Crystal record: NaLi2VO4 (I-42m)

This crystal was derived from KAg2VO4 (I-42m) by replacing Ag by Li, then replacing K by Na.

Method
Structure relaxed by r2SCAN in our DFT code. Also run on that structure: the hybrid HSE06 (our DFT code) and the hybrid HSE12+SOC (our DFT code). Relaxed separately: PBEsol (our DFT code).

Computing times, on virtual CPUs of a shared AMD EPYC server
Method | k-points | One run
r2SCAN (our DFT code) | 6×6×6 | 29 s on 1 CPU
PBEsol (our DFT code) | 6×6×6 | 18 s on 1 CPU
MS2 (VASP) | 6×6×6 | not given
LMBJ (VASP) | 6×6×6 | not given
HSE12+SOC (our DFT code) | 4×4×4 | 2 min on 2 CPUs
HSE06 (our DFT code) | 4×4×4 | 39 s on 1 CPU
RPA@r2SCAN (VASP) | n/a | not given
HSE06+BSE (VASP) | 6×6×6 | not given
One run is the wall time to compute the 8-atom cell from scratch, at fixed geometry with those k-points, plus any analysis of its bands, orbitals and charges, which differs between methods. The time of a method with +BSE in its name includes its semilocal bands and screening, but not the run whose gap it borrows. The RPA's time for a cell covers about twenty starts of its program, on the primitive cell and several k-meshes, which count as one run.

HSE12 is a refit of the screened hybrid HSE06, with more exact exchange.

Structure
The crystal is tetragonal, I-42m (No. 121), with a = 4.979 Å, c = 7.272 Å. Its sites are O 8i (0.200, 0.200, 0.366); Na 2a (0, 0, 0); V 2b (0, 0, 1/2); Li 4d (0, 1/2, 1/4). Na has 4 O at 2.32 Å; Li has 4 O at 1.98 Å; V has 4 O at 1.71 Å.

Properties
Property | Method and value
Band gap (eV) | r2SCAN gives 4.19, HSE06 gives 5.43, PBEsol gives 3.77, HSE12+SOC gives 5.95
Formation energy (eV/atom) | r2SCAN gives −2.476, PBEsol gives −2.322
Volume per atom (Å³) | r2SCAN gives 11.27, PBEsol gives 11.32
Mean static permittivity | r2SCAN gives 7.5, PBEsol gives 7.8
Bulk modulus (GPa) | PBEsol gives 53
Harmonic-mean electron mass (m_e) | r2SCAN gives 2.224, PBEsol gives 2.028
Harmonic-mean hole mass (m_e) | r2SCAN gives 3.36, PBEsol gives 3.22
Mean electronic permittivity | r2SCAN gives 3.04, PBEsol gives 3.21
Shear modulus (GPa) | PBEsol gives 25

In r2SCAN the gap is indirect; the valence edge is mainly O p; the conduction edge is mainly V d. LMBJ in the program VASP disagrees on the harmonic-mean electron mass, giving 5.284 m_e. Excitons were added by the Bethe-Salpeter equation (HSE06+BSE, in VASP), on PBEsol bands moved rigidly to the gap of HSE06. In tests, such excitons' binding energies lay up to 35% above those of published calculations. The ions are held still. In a polar crystal their screening weakens the real binding, at times severalfold if it is well under 1 eV. The equation's k-mesh and limited bands can put its refractive index 5% off, or 10% near the absorption edge. HSE06's gap is often 1 to 3 eV too narrow in a wide-gap crystal, and about 1 eV in a thin film, which puts the excitons too low by as much, and an index up to 15% too high. In HSE06+BSE, the lowest direct exciton's binding energy is 2.50 eV, the lowest bright exciton's energy is 3.43 eV and the mean refractive index at 589 nm is 1.86. The binding energy counts from the smallest direct gap, and that exciton is dark or weak.

Stability
At 0 K, r2SCAN finds no imaginary vibration at the zone centre. The RPA's numerical error is about 5 meV per atom in a crystal with a clear gap and 15 in one without, or at times three times that, so it doesn't resolve smaller differences. In RPA@r2SCAN (VASP), at the r2SCAN geometry, this crystal's formation energy from the elements is −2.385 eV/atom.